Relaxed structures: WMo

In WMo, every Mo atom was replaced by Ti, Nb or Ta. Each began in the structure of WMo, and the atoms and the lattice relaxed within its symmetry.

WMo (P21/m), relaxed in PBEsol (VASP):
{"group": "P2_1/m", "cell": {"a": 2.721, "b": 4.454, "c": 5.21, "beta": 100.05}, "sites": [["Mo", "2e", 0.3763, 0.75, 0.1252], ["W", "2e", 0.1269, 0.25, 0.3748]]}

WMo (P21/m), relaxed in BLYP (SIESTA):
{"group": "P2_1/m", "cell": {"a": 2.783, "b": 4.551, "c": 5.324, "beta": 100.05}, "sites": [["Mo", "2e", 0.3753, 0.75, 0.1255], ["W", "2e", 0.1262, 0.25, 0.3748]]}

WTi (P21/m), relaxed in PBEsol (VASP):
{"group": "P2_1/m", "cell": {"a": 2.745, "b": 4.463, "c": 5.227, "beta": 100.67}, "sites": [["Ti", "2e", 0.3563, 0.75, 0.124], ["W", "2e", 0.1098, 0.25, 0.3804]]}

WNb (P21/m), relaxed in PBEsol (VASP):
{"group": "P2_1/m", "cell": {"a": 2.776, "b": 4.514, "c": 5.325, "beta": 99.91}, "sites": [["Nb", "2e", 0.3762, 0.75, 0.1267], ["W", "2e", 0.1253, 0.25, 0.3788]]}

WTa (P21/m), relaxed in PBEsol (VASP):
{"group": "P2_1/m", "cell": {"a": 2.794, "b": 4.531, "c": 5.311, "beta": 100.47}, "sites": [["Ta", "2e", 0.3695, 0.75, 0.1271], ["W", "2e", 0.121, 0.25, 0.3776]]}

WTa (P21/m), relaxed in BLYP (SIESTA):
{"group": "P2_1/m", "cell": {"a": 2.862, "b": 4.622, "c": 5.415, "beta": 100.61}, "sites": [["Ta", "2e", 0.3675, 0.75, 0.1271], ["W", "2e", 0.1196, 0.25, 0.3772]]}

WTi (P21/m), held on the lattice of WMo, relaxed in PBEsol (VASP):
{"group": "P2_1/m", "cell": {"a": 2.721, "b": 4.454, "c": 5.21, "beta": 100.05}, "sites": [["Ti", "2e", 0.3573, 0.75, 0.1233], ["W", "2e", 0.1111, 0.25, 0.3799]]}
